Relaxed structures: SnSb2Te4

In SnSb2Te4, every Sb atom was replaced by Sc, In or Bi. Each began in the structure of SnSb2Te4, and the atoms and the lattice relaxed within its symmetry.

SnSc2Te4 (R-3m), relaxed in rev-vdW-DF2 (VASP):
{"group": "R-3m", "cell": {"a": 4.214, "c": 41.745}, "sites": [["Sc", "6c", 0, 0, 0.4257], ["Sn", "3a", 0, 0, 0], ["Te", "6c", 0, 0, 0.128], ["Te", "6c", 0, 0, 0.2855]]}

SnBi2Te4 (R-3m), relaxed in rev-vdW-DF2 (VASP):
{"group": "R-3m", "cell": {"a": 4.444, "c": 41.853}, "sites": [["Bi", "6c", 0, 0, 0.4268], ["Sn", "3a", 0, 0, 0], ["Te", "6c", 0, 0, 0.1346], ["Te", "6c", 0, 0, 0.2887]]}
